Crystal record: LaPdZnGe2 (I-4m2)

The starting structure is a calculated one from the Alexandria database (agm005016593).

The geometry is from r2SCAN (our DFT code, 500 eV cutoff) under symmetry constraints. Values from the hybrid HSE06 (our DFT code), PBEsol (our DFT code) and the machine-learned potential PET-MAD-S 1.6 follow a separate relaxation.

Computing times, on virtual CPUs of a shared AMD EPYC server
Method | k-points | One run
r2SCAN (our DFT code) | 9×9×9 | 65 s on 1 CPU
r2SCAN (GPAW) | 9×9×9 | not given
PBEsol (our DFT code) | 9×9×9 | 39 s on 1 CPU
MS2 (GPAW) | 9×9×9 | not given
HSE06 (our DFT code) | 7×7×7 | 82 s on 4 CPUs
PET-MAD-S 1.6 | n/a | under 1 s on 1 CPU
One run is the wall time to compute the 5-atom cell from scratch, at fixed geometry with those k-points, plus any analysis of its bands, orbitals and charges, which differs between methods.

HSE06 tends to make a metal's bands too wide and its moments too large, so a GGA is often nearer to measurement. The density of states is a broadened average over interpolated bands, and can be 20% or more from the value at the Fermi level itself. The k-mesh alone can make changes of about 3% in the density of states, so its trend here is hardly resolved.

The crystal is tetragonal (I-4m2). Its primitive cell in extended XYZ format, in Å:
5
Lattice="1.4826 -2.6269 -3.0164 1.4826 -2.6269 3.0164 -4.6281 -2.612 -3.0164" pbc="T T T"
Zn -0.09 -5.246 -1.508
Ge 0.384 -3.247 0
Ge -2.047 -4.619 -3.016
Pd -1.573 -2.619 -1.508
La 0 0 0

At 0 K, r2SCAN finds no imaginary vibration at the zone centre.

Property | r2SCAN | HSE06 | PBEsol | PET-MAD-S 1.6
Formation energy (eV/atom) | −0.770 | −0.841 | −0.760 | −0.760
Volume per atom (Å³) | 19.34 | 19.33 | 18.80 | 19.16
Bulk modulus (GPa) | n/a | 99 | 105 | 86
Density of states at E_F (states/eV per atom) | 0.24 | 0.19 | 0.25 | n/a
Shear modulus (GPa) | n/a | 53 | 47 | 38
Debye temperature from elasticity (K) | n/a | 321 | 303 | 274
Highest phonon at Γ (cm⁻¹) | 229 | 233 | 239 | 216

It has no band gap in r2SCAN. It has none in HSE06 either.